Crystal record: Au6Si (R-3)

Au6Si was derived from Au6Ga (R-3) by replacing Ga by Si.

The geometry is from PBEsol (our DFT code, 420 eV cutoff) under symmetry constraints. Single-point runs followed with the hybrid HISS (our DFT code). Values from the hybrid HSE06 (our DFT code) follow a separate relaxation.

Computing times, on virtual CPUs of a shared AMD EPYC server
Method | k-points | One run
PBEsol (our DFT code) | 13×13×13 | 89 s on 2 CPUs
r2SCAN (VASP) | 13×13×13 | not given
HISS (our DFT code) | 11×11×11 | 79 s on 16 CPUs
HSE06 (our DFT code) | 11×11×11 | 69 s on 16 CPUs
One run is the wall time to compute the 7-atom cell from scratch, at fixed geometry with those k-points, plus any analysis of its bands, orbitals and charges, which differs between methods.

A machine-learned potential finds that this structure, once disturbed, distorts and gains at least 16 meV per atom. HSE06 tends to make a metal's bands too wide and its moments too large, so a GGA is often nearer to measurement. HISS tends to make a metal's bands too wide and its moments too large, so a GGA is often nearer to measurement. HISS is a doubly range-separated hybrid on PBE, with exact exchange only at middle range. The density of states is a broadened average over interpolated bands, and can be 20% or more from the value at the Fermi level itself.

The crystal is trigonal, R-3 (No. 148, hexagonal axes), with a = 11.810 Å, c = 2.919 Å. Its sites are Si 3a (0, 0, 0); Au 18f (0.2256, 0.0351, 0.251).

Property | Method and value
Formation energy (eV/atom) | PBEsol gives 0.041, HSE06 gives 0.083
Volume per atom (Å³) | PBEsol gives 16.79, HSE06 gives 17.28
Density of states at E_F (states/eV per atom) | PBEsol gives 0.28, HSE06 gives 0.22, HISS gives 0.21

It has no band gap in PBEsol. It has none in HISS or HSE06 either. The machine-learned potential PET-MAD-S 1.6 has no result, as its cell changes shape by over a third as it relaxes.

In PBEsol it is unstable against its elements.